Relaxed structures: HfTiWGe6

One point defect at a time was put into HfTiWGe6: Ge vacancy (next to 5 Ge, 1 Hf, 1 Ti and 3 W); Hf vacancy; Ti-on-W antisite. The perfect cell has 36 atoms. Its lattice was held, and the atoms relaxed.

HfTiWGe6 (P2), relaxed in r2SCAN:
{"group": "P2", "cell": {"a": 4.947, "b": 6.777, "c": 4.955, "beta": 119.58}, "sites": [["Ge", "2e", 0.159, 0.6685, 0.836], ["Ge", "2e", 0.1632, 0.0053, 0.3363], ["Ge", "2e", 0.3226, 0.3265, 0.1593], ["Hf", "1d", 0.5, 0.6667, 0.5], ["Ti", "1b", 0, 0.3348, 0.5], ["W", "1c", 0.5, 0.998, 0]]}

HfTiWGe6 (P2), relaxed in PBEsol:
{"group": "P2", "cell": {"a": 4.916, "b": 6.759, "c": 4.921, "beta": 119.65}, "sites": [["Ge", "2e", 0.1598, 0.6678, 0.8351], ["Ge", "2e", 0.1633, 0.0052, 0.3363], ["Ge", "2e", 0.3245, 0.3272, 0.1605], ["Hf", "1d", 0.5, 0.6668, 0.5], ["Ti", "1b", 0, 0.3348, 0.5], ["W", "1c", 0.5, 0.998, 0]]}

A neutral Ge vacancy (next to 5 Ge, 1 Hf, 1 Ti and 3 W) in HfTiWGe6 (P2), 36-atom cell, relaxed in r2SCAN:
35
Lattice="-2.4941 6.777 4.3132 -2.4941 -6.777 4.3132 4.9216 0 8.5822" pbc="T T T"
Hf -1.238 -2.277 2.17
Ti -0.016 2.322 4.303
Ge 0.826 -0.015 4.818
Ge -1.304 -2.176 4.991
Ge -1.279 4.542 4.98
Ge -2.441 2.185 5.668
Ge -2.46 -4.551 5.753
Hf 1.227 -2.234 6.429
W -1.274 -0.018 6.544
Ge -0.002 -4.548 7.211
Ge -0.03 2.202 7.243
Ge -1.226 -2.265 7.906
Ge -3.747 0.04 7.908
Ge 1.303 0.036 7.866
Ge -1.259 4.547 7.898
Ti -2.517 2.278 8.622
Ti 2.469 2.292 8.578
Ge 1.157 -2.266 9.288
Ge -1.263 0.039 9.304
Ge 1.163 4.542 9.297
Ge 3.641 0.076 9.517
Ge -0.081 -4.643 9.968
Ge 0.002 2.249 10.012
W -3.653 -0.003 10.708
W 1.123 -0.007 10.701
Hf -1.287 -2.267 10.773
Ge 2.412 -4.562 11.498
Ge 2.467 2.094 11.507
Ge 1.275 -2.198 12.201
Ge -1.272 0.033 12.242
Ge 1.243 4.5 12.234
Ti -0.067 2.269 12.956
Ge 1.256 0.034 13.553
Hf 1.145 -2.27 15.051
W -1.251 -0.017 15.076

A neutral Ge vacancy (next to 5 Ge, 1 Hf, 1 Ti and 3 W) in HfTiWGe6 (P2), 36-atom cell, relaxed in PBEsol:
35
Lattice="-2.4736 6.7587 4.2808 -2.4736 -6.7587 4.2808 4.895 0 8.5257" pbc="T T T"
Hf -1.232 -2.253 2.161
Ti -0.016 2.309 4.273
Ge 0.852 -0.009 4.798
Ge -1.284 -2.157 4.948
Ge -1.262 4.523 4.951
Ge -2.43 2.198 5.649
Ge -2.434 -4.528 5.706
Hf 1.225 -2.23 6.388
W -1.264 -0.013 6.495
Ge 0.001 -4.533 7.148
Ge -0.023 2.203 7.184
Ge -1.223 -2.262 7.844
Ge -3.719 0.039 7.848
Ge 1.293 0.034 7.813
Ge -1.245 4.527 7.841
Ti 2.455 2.283 8.518
Ti -2.492 2.273 8.555
Ge 1.165 -2.265 9.224
Ge -1.251 0.04 9.239
Ge 1.174 4.522 9.238
Ge 3.628 0.076 9.437
Ge -0.073 -4.621 9.905
Ge 0.01 2.243 9.956
W -3.628 -0.004 10.634
W 1.125 -0.013 10.63
Hf -1.267 -2.259 10.693
Ge 2.406 -4.543 11.407
Ge 2.478 2.072 11.43
Ge 1.252 -2.21 12.113
Ge 1.238 4.482 12.144
Ge -1.259 0.032 12.159
Ti -0.053 2.261 12.856
Ge 1.273 0.033 13.451
Hf 1.152 -2.265 14.948
W -1.241 -0.017 14.969

A neutral Hf vacancy in HfTiWGe6 (P2), 36-atom cell, relaxed in r2SCAN:
{"group": "C2", "cell": {"a": 9.965, "b": 13.554, "c": 9.893, "beta": 120.13}, "sites": [["Ge", "4c", 0.0754, 0.7466, 0.9192], ["Ge", "4c", 0.0816, 0.753, 0.4118], ["Ge", "4c", 0.0825, 0.2513, 0.4134], ["Ge", "4c", 0.0842, 0.2539, 0.9165], ["Ge", "4c", 0.1582, 0.4191, 0.0804], ["Ge", "4c", 0.166, 0.5825, 0.8426], ["Ge", "4c", 0.1671, 0.5845, 0.3335], ["Ge", "4c", 0.1675, 0.0834, 0.3379], ["Ge", "4c", 0.1697, 0.9132, 0.0785], ["Ge", "4c", 0.1701, 0.4143, 0.5823], ["Ge", "4c", 0.1715, 0.9128, 0.5859], ["Ge", "4c", 0.1765, 0.0857, 0.8434], ["Hf", "2a", 0, 0.0843, 0], ["Hf", "2b", 0, 0.0821, 0.5], ["Hf", "2b", 0, 0.584, 0.5], ["Ti", "4c", 0.0008, 0.4151, 0.7478], ["Ti", "4c", 0.004, 0.9179, 0.751], ["W", "4c", 0.2474, 0.7473, 0.7514], ["W", "4c", 0.2491, 0.7525, 0.2501]]}

A neutral Hf vacancy in HfTiWGe6 (P2), 36-atom cell, relaxed in PBEsol:
{"group": "C2", "cell": {"a": 9.888, "b": 13.517, "c": 9.831, "beta": 120.12}, "sites": [["Ge", "4c", 0.0759, 0.7461, 0.9188], ["Ge", "4c", 0.0816, 0.7529, 0.4119], ["Ge", "4c", 0.0825, 0.2513, 0.4134], ["Ge", "4c", 0.0844, 0.2542, 0.9169], ["Ge", "4c", 0.1581, 0.4203, 0.0807], ["Ge", "4c", 0.1657, 0.5817, 0.8413], ["Ge", "4c", 0.1661, 0.5839, 0.3317], ["Ge", "4c", 0.1673, 0.0832, 0.3374], ["Ge", "4c", 0.1689, 0.9132, 0.0787], ["Ge", "4c", 0.1697, 0.4146, 0.5825], ["Ge", "4c", 0.1708, 0.913, 0.5858], ["Ge", "4c", 0.1744, 0.0857, 0.8416], ["Hf", "2a", 0, 0.0843, 0], ["Hf", "2b", 0, 0.0823, 0.5], ["Hf", "2b", 0, 0.5841, 0.5], ["Ti", "4c", 0.0006, 0.4152, 0.7477], ["Ti", "4c", 0.0042, 0.918, 0.7513], ["W", "4c", 0.2472, 0.7474, 0.7516], ["W", "4c", 0.2496, 0.7522, 0.2505]]}

A neutral Ti-on-W antisite in HfTiWGe6 (P2), 36-atom cell, relaxed in r2SCAN:
36
Lattice="-2.4941 6.777 4.3132 -2.4941 -6.777 4.3132 4.9216 0 8.5822" pbc="T T T"
Ge -1.235 0.03 3.608
Ti -0.016 2.262 4.296
Ge -1.294 -2.258 4.999
Ge 1.194 0.033 4.994
Ge -1.274 4.514 5.008
Ge -2.486 -4.551 5.725
Ge -2.483 2.211 5.703
Hf 1.22 -2.255 6.448
W -1.264 -0.02 6.459
Ti -1.264 6.765 6.459
Ge -0.042 -4.551 7.192
Ge -0.045 2.211 7.215
Ge -1.233 -2.258 7.919
Ge -3.722 0.033 7.924
Ge 1.23 0.039 7.899
Ge -1.253 4.514 7.909
Ti -2.511 2.262 8.622
Ti 2.44 2.278 8.587
Ge 1.167 -2.241 9.283
Ge -1.292 0.03 9.309
Ge 3.666 0.044 9.296
Ge 1.171 4.527 9.288
Ge -0.03 -4.562 10
Ge -0.025 2.215 9.991
Hf 3.67 -2.261 10.735
W 1.197 -0.009 10.75
W 1.197 6.766 10.75
Hf -1.276 -2.261 10.765
Ge 2.424 -4.562 11.499
Ge 2.419 2.215 11.508
Ge 1.228 -2.241 12.217
Ge -1.272 0.044 12.204
Ge 1.223 4.527 12.211
Ti -0.046 2.278 12.912
Ge 1.164 0.039 13.6
Hf 1.174 -2.255 15.052

A neutral Ti-on-W antisite in HfTiWGe6 (P2), 36-atom cell, relaxed in PBEsol:
36
Lattice="-2.4736 6.7587 4.2808 -2.4736 -6.7587 4.2808 4.895 0 8.5257" pbc="T T T"
Ge -1.221 0.03 3.58
Ti -0.014 2.257 4.268
Ge -1.274 -2.255 4.965
Ge 1.192 0.033 4.956
Ge -1.256 4.501 4.977
Ge -2.463 -4.537 5.692
Ge -2.464 2.21 5.669
Hf 1.216 -2.248 6.402
W -1.25 -0.02 6.412
Ti -1.25 6.746 6.412
Ge -0.037 -4.537 7.133
Ge -0.036 2.21 7.156
Ge 1.228 0.038 7.844
Ge -1.244 4.501 7.847
Ge -1.225 -2.255 7.86
Ge -3.691 0.033 7.868
Ti 2.432 2.271 8.531
Ti -2.486 2.257 8.557
Ge 1.174 -2.24 9.221
Ge -1.279 0.03 9.245
Ge 3.652 0.042 9.235
Ge 1.177 4.51 9.226
Ge -0.023 -4.546 9.936
Ge -0.02 2.213 9.929
Hf -1.258 -2.254 10.687
Hf 3.653 -2.254 10.663
W 1.198 -0.009 10.675
W 1.198 6.748 10.675
Ge 2.418 -4.546 11.414
Ge 2.416 2.213 11.421
Ge 1.222 -2.24 12.129
Ge -1.256 0.042 12.115
Ge 1.218 4.51 12.124
Ti -0.036 2.271 12.819
Ge 1.167 0.038 13.506
Hf 1.18 -2.248 14.948
